Trigonal Al2SbCl from first principles

This crystal was derived from In2PCl (R-3m; itself made from InTe by substitution) by replacing P by Sb, then replacing In by Al.

Method
The geometry is from PBEsol (VASP, 500 eV cutoff) under symmetry constraints. Values from the machine-learned potential PET-OMat-S follow a separate relaxation.

Computing times, on virtual CPUs of a shared server
Method | k-points | One run
PBEsol (VASP) | 10×10×10 | 57 s on 1 CPU
PET-OMat-S | n/a | under 1 s on 1 CPU
One run is the wall time to compute the 4-atom cell from scratch, at fixed geometry with those k-points, plus any analysis of its bands, orbitals and charges, which differs between methods.

A machine-learned potential finds that this structure, once disturbed, distorts and gains at least 224 meV per atom. The density of states is a broadened average over interpolated bands, and can be 20% or more from the value at the Fermi level itself. The Fermi velocity is from interpolated bands, which at times puts it 10 to 20% too low.

Structure
The crystal is trigonal (R-3m). Its primitive cell in POSCAR format:
Al2SbCl
1.0
2.0682 3.5822 0
-2.0682 3.5822 0
0 -2.3881 6.2712
Sb Cl Al
1 1 2
Direct
0 0 0
0.5 0.5 0.5
0.2565 0.2565 0.7694
0.7435 0.7435 0.2306

Stability
At 0 K, PET-OMat-S finds it unstable against strain.

Properties
Method | Formation energy (eV/atom) | Volume per atom (Å³) | Density of states at E_F (states/eV per atom) | Mean Fermi velocity (10⁵ m/s)
PBEsol | −0.093 | 23.23 | 0.56 | 5.0
PET-OMat-S | −0.147 | 24.84 | n/a | n/a

It has no band gap in PBEsol.